Relaxed structures: SrMg2Sn2

A uniaxial stress strained SrMg2Sn2 along [110]. Positive strain is tensile. Indices refer to the conventional cell of the ordered crystal (I4/mmm). The atoms and the rest of the lattice relaxed, so that the only stress is the imposed one.

SrMg2Sn2 (I4/mmm), relaxed in rev-vdW-DF2 (VASP):
{"group": "I4/mmm", "cell": {"a": 4.734, "c": 12.475}, "sites": [["Mg", "4d", 0, 0.5, 0.25], ["Sn", "4e", 0, 0, 0.3843], ["Sr", "2a", 0, 0, 0]]}

SrMg2Sn2 (I4/mmm), relaxed in r2SCAN-L (VASP):
{"group": "I4/mmm", "cell": {"a": 4.748, "c": 12.384}, "sites": [["Mg", "4d", 0, 0.5, 0.25], ["Sn", "4e", 0, 0, 0.3833], ["Sr", "2a", 0, 0, 0]]}

SrMg2Sn2 (I4/mmm), relaxed in LAK (VASP):
{"group": "I4/mmm", "cell": {"a": 4.814, "c": 12.505}, "sites": [["Mg", "4d", 0, 0.5, 0.25], ["Sn", "4e", 0, 0, 0.3835], ["Sr", "2a", 0, 0, 0]]}

SrMg2Sn2 (I4/mmm), relaxed in HSE06 (our DFT code):
{"group": "I4/mmm", "cell": {"a": 4.776, "c": 12.367}, "sites": [["Mg", "4d", 0, 0.5, 0.25], ["Sn", "4e", 0, 0, 0.384], ["Sr", "2a", 0, 0, 0]]}

SrMg2Sn2 (I4/mmm), relaxed in vdW-DF-cx (SIESTA):
{"group": "I4/mmm", "cell": {"a": 4.733, "c": 12.578}, "sites": [["Mg", "4d", 0, 0.5, 0.25], ["Sn", "4e", 0, 0, 0.3853], ["Sr", "2a", 0, 0, 0]]}

SrMg2Sn2 (I4/mmm), -1.2% uniaxial strain along [110], relaxed in r2SCAN (our DFT code):
{"group": "Fmmm", "cell": {"a": 6.663, "b": 6.779, "c": 12.409}, "sites": [["Mg", "8f", 0.25, 0.25, 0.25], ["Sn", "8i", 0, 0, 0.3839], ["Sr", "4a", 0, 0, 0]]}

SrMg2Sn2 (I4/mmm), -1.2% uniaxial strain along [110], relaxed in PBEsol (our DFT code):
{"group": "Fmmm", "cell": {"a": 6.584, "b": 6.69, "c": 12.453}, "sites": [["Mg", "8f", 0.25, 0.25, 0.25], ["Sn", "8i", 0, 0, 0.3854], ["Sr", "4a", 0, 0, 0]]}

SrMg2Sn2 (I4/mmm), -1.2% uniaxial strain along [110], relaxed in rev-vdW-DF2 (VASP):
{"group": "Fmmm", "cell": {"a": 6.614, "b": 6.721, "c": 12.521}, "sites": [["Mg", "8f", 0.25, 0.25, 0.25], ["Sn", "8i", 0, 0, 0.3846], ["Sr", "4a", 0, 0, 0]]}

SrMg2Sn2 (I4/mmm), -1.2% uniaxial strain along [110], relaxed in r2SCAN-L (VASP):
{"group": "Fmmm", "cell": {"a": 6.634, "b": 6.748, "c": 12.41}, "sites": [["Mg", "8f", 0.25, 0.25, 0.25], ["Sn", "8i", 0, 0, 0.3835], ["Sr", "4a", 0, 0, 0]]}

SrMg2Sn2 (I4/mmm), -1.2% uniaxial strain along [110], relaxed in LAK (VASP):
{"group": "Fmmm", "cell": {"a": 6.726, "b": 6.844, "c": 12.537}, "sites": [["Mg", "8f", 0.25, 0.25, 0.25], ["Sn", "8i", 0, 0, 0.3838], ["Sr", "4a", 0, 0, 0]]}

SrMg2Sn2 (I4/mmm), -1.2% uniaxial strain along [110], relaxed in HSE06 (our DFT code):
{"group": "Fmmm", "cell": {"a": 6.673, "b": 6.792, "c": 12.392}, "sites": [["Mg", "8f", 0.25, 0.25, 0.25], ["Sn", "8i", 0, 0, 0.3842], ["Sr", "4a", 0, 0, 0]]}

SrMg2Sn2 (I4/mmm), -1.2% uniaxial strain along [110], relaxed in vdW-DF-cx (SIESTA):
{"group": "Fmmm", "cell": {"a": 6.613, "b": 6.718, "c": 12.622}, "sites": [["Mg", "8f", 0.25, 0.25, 0.25], ["Sn", "8i", 0, 0, 0.3857], ["Sr", "4a", 0, 0, 0]]}

SrMg2Sn2 (I4/mmm), +1.2% uniaxial strain along [110], relaxed in r2SCAN (our DFT code):
{"group": "Fmmm", "cell": {"a": 6.71, "b": 6.824, "c": 12.357}, "sites": [["Mg", "8f", 0.25, 0.25, 0.25], ["Sn", "8i", 0, 0, 0.3834], ["Sr", "4a", 0, 0, 0]]}

SrMg2Sn2 (I4/mmm), +1.2% uniaxial strain along [110], relaxed in PBEsol (our DFT code):
{"group": "Fmmm", "cell": {"a": 6.64, "b": 6.744, "c": 12.367}, "sites": [["Mg", "8f", 0.25, 0.25, 0.25], ["Sn", "8i", 0, 0, 0.3847], ["Sr", "4a", 0, 0, 0]]}

SrMg2Sn2 (I4/mmm), +1.2% uniaxial strain along [110], relaxed in rev-vdW-DF2 (VASP):
{"group": "Fmmm", "cell": {"a": 6.669, "b": 6.774, "c": 12.434}, "sites": [["Mg", "8f", 0.25, 0.25, 0.25], ["Sn", "8i", 0, 0, 0.3839], ["Sr", "4a", 0, 0, 0]]}

SrMg2Sn2 (I4/mmm), +1.2% uniaxial strain along [110], relaxed in r2SCAN-L (VASP):
{"group": "Fmmm", "cell": {"a": 6.677, "b": 6.795, "c": 12.35}, "sites": [["Mg", "8f", 0.25, 0.25, 0.25], ["Sn", "8i", 0, 0, 0.3831], ["Sr", "4a", 0, 0, 0]]}

SrMg2Sn2 (I4/mmm), +1.2% uniaxial strain along [110], relaxed in LAK (VASP):
{"group": "Fmmm", "cell": {"a": 6.774, "b": 6.89, "c": 12.477}, "sites": [["Mg", "8f", 0.25, 0.25, 0.25], ["Sn", "8i", 0, 0, 0.3833], ["Sr", "4a", 0, 0, 0]]}

SrMg2Sn2 (I4/mmm), +1.2% uniaxial strain along [110], relaxed in HSE06 (our DFT code):
{"group": "Fmmm", "cell": {"a": 6.721, "b": 6.835, "c": 12.343}, "sites": [["Mg", "8f", 0.25, 0.25, 0.25], ["Sn", "8i", 0, 0, 0.3837], ["Sr", "4a", 0, 0, 0]]}

SrMg2Sn2 (I4/mmm), +1.2% uniaxial strain along [110], relaxed in vdW-DF-cx (SIESTA):
{"group": "Fmmm", "cell": {"a": 6.671, "b": 6.773, "c": 12.534}, "sites": [["Mg", "8f", 0.25, 0.25, 0.25], ["Sn", "8i", 0, 0, 0.3849], ["Sr", "4a", 0, 0, 0]]}

SrMg2Sn2 (I4/mmm), +2.4% uniaxial strain along [110], relaxed in r2SCAN (our DFT code):
{"group": "Fmmm", "cell": {"a": 6.678, "b": 6.905, "c": 12.332}, "sites": [["Mg", "8f", 0.25, 0.25, 0.25], ["Sn", "8i", 0, 0, 0.3831], ["Sr", "4a", 0, 0, 0]]}

SrMg2Sn2 (I4/mmm), +2.4% uniaxial strain along [110], relaxed in PBEsol (our DFT code):
{"group": "Fmmm", "cell": {"a": 6.618, "b": 6.824, "c": 12.324}, "sites": [["Mg", "8f", 0.25, 0.25, 0.25], ["Sn", "8i", 0, 0, 0.3843], ["Sr", "4a", 0, 0, 0]]}

SrMg2Sn2 (I4/mmm), +2.4% uniaxial strain along [110], relaxed in rev-vdW-DF2 (VASP):
{"group": "Fmmm", "cell": {"a": 6.644, "b": 6.855, "c": 12.393}, "sites": [["Mg", "8f", 0.25, 0.25, 0.25], ["Sn", "8i", 0, 0, 0.3835], ["Sr", "4a", 0, 0, 0]]}

SrMg2Sn2 (I4/mmm), +2.4% uniaxial strain along [110], relaxed in r2SCAN-L (VASP):
{"group": "Fmmm", "cell": {"a": 6.643, "b": 6.876, "c": 12.322}, "sites": [["Mg", "8f", 0.25, 0.25, 0.25], ["Sn", "8i", 0, 0, 0.3828], ["Sr", "4a", 0, 0, 0]]}

SrMg2Sn2 (I4/mmm), +2.4% uniaxial strain along [110], relaxed in LAK (VASP):
{"group": "Fmmm", "cell": {"a": 6.74, "b": 6.972, "c": 12.453}, "sites": [["Mg", "8f", 0.25, 0.25, 0.25], ["Sn", "8i", 0, 0, 0.383], ["Sr", "4a", 0, 0, 0]]}

SrMg2Sn2 (I4/mmm), +2.4% uniaxial strain along [110], relaxed in HSE06 (our DFT code):
{"group": "Fmmm", "cell": {"a": 6.688, "b": 6.916, "c": 12.318}, "sites": [["Mg", "8f", 0.25, 0.25, 0.25], ["Sn", "8i", 0, 0, 0.3834], ["Sr", "4a", 0, 0, 0]]}

SrMg2Sn2 (I4/mmm), +2.4% uniaxial strain along [110], relaxed in vdW-DF-cx (SIESTA):
{"group": "Fmmm", "cell": {"a": 6.646, "b": 6.854, "c": 12.489}, "sites": [["Mg", "8f", 0.25, 0.25, 0.25], ["Sn", "8i", 0, 0, 0.3845], ["Sr", "4a", 0, 0, 0]]}

SrMg2Sn2 (I4/mmm), +2.4% uniaxial strain along [110], other dimensions held, relaxed in r2SCAN (our DFT code):
{"group": "Fmmm", "cell": {"a": 6.743, "b": 6.905, "c": 12.381}, "sites": [["Mg", "8f", 0.25, 0.25, 0.25], ["Sn", "8i", 0, 0, 0.383], ["Sr", "4a", 0, 0, 0]]}

SrMg2Sn2 (I4/mmm), +2.4% uniaxial strain along [110], other dimensions held, relaxed in PBEsol (our DFT code):
{"group": "Fmmm", "cell": {"a": 6.664, "b": 6.824, "c": 12.41}, "sites": [["Mg", "8f", 0.25, 0.25, 0.25], ["Sn", "8i", 0, 0, 0.3844], ["Sr", "4a", 0, 0, 0]]}

SrMg2Sn2 (I4/mmm), +2.4% uniaxial strain along [110], other dimensions held, relaxed in rev-vdW-DF2 (VASP):
{"group": "Fmmm", "cell": {"a": 6.694, "b": 6.855, "c": 12.478}, "sites": [["Mg", "8f", 0.25, 0.25, 0.25], ["Sn", "8i", 0, 0, 0.3836], ["Sr", "4a", 0, 0, 0]]}

SrMg2Sn2 (I4/mmm), +2.4% uniaxial strain along [110], other dimensions held, relaxed in r2SCAN-L (VASP):
{"group": "Fmmm", "cell": {"a": 6.715, "b": 6.876, "c": 12.38}, "sites": [["Mg", "8f", 0.25, 0.25, 0.25], ["Sn", "8i", 0, 0, 0.3827], ["Sr", "4a", 0, 0, 0]]}

SrMg2Sn2 (I4/mmm), +2.4% uniaxial strain along [110], other dimensions held, relaxed in LAK (VASP):
{"group": "Fmmm", "cell": {"a": 6.808, "b": 6.972, "c": 12.506}, "sites": [["Mg", "8f", 0.25, 0.25, 0.25], ["Sn", "8i", 0, 0, 0.383], ["Sr", "4a", 0, 0, 0]]}

SrMg2Sn2 (I4/mmm), +2.4% uniaxial strain along [110], other dimensions held, relaxed in HSE06 (our DFT code):
{"group": "Fmmm", "cell": {"a": 6.754, "b": 6.916, "c": 12.37}, "sites": [["Mg", "8f", 0.25, 0.25, 0.25], ["Sn", "8i", 0, 0, 0.3834], ["Sr", "4a", 0, 0, 0]]}

SrMg2Sn2 (I4/mmm), +2.4% uniaxial strain along [110], other dimensions held, relaxed in vdW-DF-cx (SIESTA):
{"group": "Fmmm", "cell": {"a": 6.693, "b": 6.854, "c": 12.578}, "sites": [["Mg", "8f", 0.25, 0.25, 0.25], ["Sn", "8i", 0, 0, 0.3847], ["Sr", "4a", 0, 0, 0]]}
